Relaxed structures: PdTaNbSe6

In PdTaNbSe6, one Se atom in 30 (site 1 of 6) was replaced by P, As or Sb. All runs used one cell of 45 atoms, in which the atoms and the lattice relaxed.

P substituting for Se (site 1 of 6) in PdTaNbSe6 (Cm), 1 in 30, relaxed in rVV10:
45
Lattice="-4.5567 -1.231 9.5567 8.3408 -6.595 0.0028 3.8851 9.8979 0.0028" pbc="T T T"
Pd 7.43 -3.259 0.013
Pd 4.778 6.557 0.013
Se 2.99 -2.729 1.226
Se 8.671 0.54 1.198
Se 2.087 0.564 1.219
Se 1.209 3.864 1.226
Se 7.764 3.9 1.198
Se 6.417 -3.574 2.295
Se -1.022 -0.276 2.28
Se 5.516 -0.276 2.279
Se 4.627 3.016 2.279
Se 3.744 6.319 2.295
Ta 6.957 1.879 2.676
Ta 1.318 -1.417 2.782
Ta 7.858 -1.428 2.772
Ta 0.425 1.888 2.782
Ta 6.07 5.191 2.772
Se 2.964 -2.762 4.405
Se 2.085 0.563 4.409
Se 8.611 0.59 4.381
Se 7.737 3.826 4.381
Se 1.17 3.879 4.405
P 6.105 1.649 5.099
Se -0.097 -1.813 5.154
Se 6.445 -1.739 5.16
Se -0.997 1.517 5.154
Se 4.692 4.748 5.16
Nb 1.557 -3.15 6.803
Nb 0.65 0.176 6.798
Nb 7.278 0.22 6.821
Nb -0.241 3.505 6.803
Nb 6.399 3.475 6.821
Se 3.918 -4.228 7.303
Se 2.996 -0.96 7.276
Se -3.474 -0.939 7.322
Se 2.106 2.338 7.276
Se 1.256 5.626 7.303
Se 5.518 1.491 8.31
Se -0.132 -1.816 8.35
Se 6.433 -1.791 8.364
Se -1.028 1.503 8.35
Se 4.655 4.787 8.364
Pd 1.982 -1.235 9.548
Pd 1.091 2.065 9.548
Pd 7.649 2.067 9.554

As substituting for Se (site 1 of 6) in PdTaNbSe6 (Cm), 1 in 30, relaxed in rVV10:
45
Lattice="-4.5541 -1.2303 9.5865 8.3274 -6.6069 -0.0038 3.8676 9.9015 -0.0038" pbc="T T T"
Pd 7.429 -3.271 0.012
Pd 12.192 3.294 -0.006
Pd 4.772 6.567 0.012
Se 3.003 -2.728 1.236
Se 8.664 0.531 1.189
Se 2.105 0.569 1.227
Se 1.221 3.869 1.236
Se 7.753 3.904 1.189
Se 5.512 -0.285 2.25
Se 4.618 3.022 2.25
Se 6.416 -3.587 2.295
Se -1.003 -0.271 2.29
Se 3.737 6.33 2.295
Ta 6.948 1.877 2.649
Ta 1.334 -1.413 2.791
Ta 7.849 -1.439 2.774
Ta 0.441 1.893 2.791
Ta 6.056 5.196 2.774
Se 2.969 -2.767 4.42
Se 2.1 0.567 4.423
Se 8.527 0.58 4.394
Se 7.659 3.793 4.394
Se 1.172 3.886 4.42
As 5.807 1.569 5.104
Se -0.093 -1.805 5.159
Se 6.424 -1.772 5.172
Se -0.989 1.513 5.159
Se 4.657 4.766 5.172
Nb 1.554 -3.141 6.814
Nb 0.657 0.177 6.808
Nb -0.24 3.496 6.814
Nb 7.248 0.187 6.859
Nb 6.356 3.489 6.859
Se 3.912 -4.24 7.326
Se 3.003 -0.962 7.285
Se 2.11 2.344 7.285
Se 8.699 2.35 7.326
Se 1.245 5.633 7.326
Se -0.136 -1.811 8.357
Se 6.422 -1.817 8.389
Se -1.029 1.496 8.357
Se 5.509 1.488 8.357
Se 4.633 4.803 8.389
Pd 1.985 -1.246 9.554
Pd 1.087 2.076 9.554

Sb substituting for Se (site 1 of 6) in PdTaNbSe6 (Cm), 1 in 30, relaxed in rVV10:
45
Lattice="-4.5593 -1.2317 9.6038 8.3397 -6.6084 -0.0016 3.8774 9.909 -0.0016" pbc="T T T"
Pd 7.463 -3.262 0.029
Pd 4.805 6.576 0.029
Se 8.691 0.525 1.173
Se 2.122 0.573 1.235
Se 7.773 3.923 1.173
Se 3.029 -2.713 1.254
Se 1.251 3.87 1.254
Se 5.549 -0.277 2.239
Se 4.655 3.034 2.239
Se 6.437 -3.578 2.31
Se -0.996 -0.269 2.278
Se 3.76 6.333 2.31
Ta 7 1.891 2.635
Ta 1.336 -1.415 2.789
Ta 7.879 -1.437 2.783
Ta 0.442 1.895 2.789
Ta 6.084 5.209 2.783
Se 2.973 -2.769 4.434
Se 2.068 0.559 4.429
Se 8.49 0.585 4.411
Se 7.63 3.77 4.411
Se 1.174 3.89 4.434
Sb 5.382 1.454 5.089
Se -0.088 -1.803 5.17
Se 6.434 -1.774 5.201
Se -0.984 1.514 5.17
Se 4.665 4.773 5.201
Nb 1.561 -3.122 6.828
Nb 0.671 0.181 6.822
Nb -0.223 3.484 6.828
Nb 7.293 0.17 6.904
Nb 6.386 3.526 6.904
Se 3.022 -0.956 7.283
Se 2.13 2.348 7.283
Se 8.718 2.355 7.321
Se 3.932 -4.234 7.354
Se 1.265 5.638 7.354
Se -0.128 -1.802 8.368
Se 6.467 -1.82 8.425
Se -1.018 1.493 8.368
Se 5.563 1.503 8.386
Se 4.671 4.829 8.425
Pd -4.537 -1.226 9.602
Pd 2.007 -1.248 9.554
Pd 1.106 2.089 9.554
